Relaxed structures: GaAlNAs

The Al and Ga atoms of GaAlNAs were arranged in different patterns on the sites that they share. All patterns used one cell of 16 atoms with 8 of these sites, and the atoms and the lattice relaxed.

GaAlNAs (Pm), relaxed in PBE (VASP):
{"group": "Pm", "cell": {"a": 6.257, "b": 3.58, "c": 6.266, "beta": 109.24}, "sites": [["Al", "1a", 0.9586, 0, 0.0449], ["Al", "1b", 0.0279, 0.5, 0.4779], ["As", "1a", 0.3618, 0, 0.1233], ["As", "1a", 0.873, 0, 0.6422], ["Ga", "1a", 0.47, 0, 0.5259], ["Ga", "1b", 0.5159, 0.5, 0.9719], ["N", "1b", 0.3588, 0.5, 0.6231], ["N", "1b", 0.8821, 0.5, 0.1425]]}
